Relaxed structures: Mn2SSe

A uniaxial stress strained Mn2SSe along [1-100]. Positive strain is tensile. The atoms and the rest of the lattice relaxed, so that the only stress is the imposed one.

Mn2SSe (P-6m2), -2% uniaxial strain along [1-100], spin-polarized, relaxed in PBEsol (VASP):
{"group": "Amm2", "cell": {"a": 5.954, "b": 3.513, "c": 5.965}, "sites": [["Mn", "4c", 0.2327, 0, 0.9998], ["S", "2a", 0, 0, 0.6659], ["Se", "2b", 0.5, 0, 0.3344]]}

Mn2SSe (P-6m2), -1% uniaxial strain along [1-100], spin-polarized, relaxed in PBEsol (VASP):
{"group": "Amm2", "cell": {"a": 5.949, "b": 3.514, "c": 6.026}, "sites": [["Mn", "4c", 0.2331, 0, 0.9999], ["S", "2a", 0, 0, 0.6663], ["Se", "2b", 0.5, 0, 0.3338]]}

Mn2SSe (P-6m2), +1% uniaxial strain along [1-100], spin-polarized, relaxed in PBEsol (VASP):
{"group": "Amm2", "cell": {"a": 5.937, "b": 3.513, "c": 6.147}, "sites": [["Mn", "4c", 0.2339, 0, 0.9999], ["S", "2a", 0, 0, 0.3331], ["Se", "2b", 0.5, 0, 0.6672]]}

Mn2SSe (P-6m2), +2% uniaxial strain along [1-100], spin-polarized, relaxed in PBEsol (VASP):
{"group": "Amm2", "cell": {"a": 5.929, "b": 3.509, "c": 6.208}, "sites": [["Mn", "4c", 0.2658, 0, 0.9997], ["S", "2b", 0.5, 0, 0.3329], ["Se", "2a", 0, 0, 0.6676]]}

Mn2SSe (P-6m2), +2% uniaxial strain along [1-100], other dimensions held, spin-polarized, relaxed in PBEsol (VASP):
{"group": "Amm2", "cell": {"a": 5.944, "b": 3.514, "c": 6.208}, "sites": [["Mn", "4c", 0.2658, 0, 0.9998], ["S", "2b", 0.5, 0, 0.333], ["Se", "2a", 0, 0, 0.6675]]}
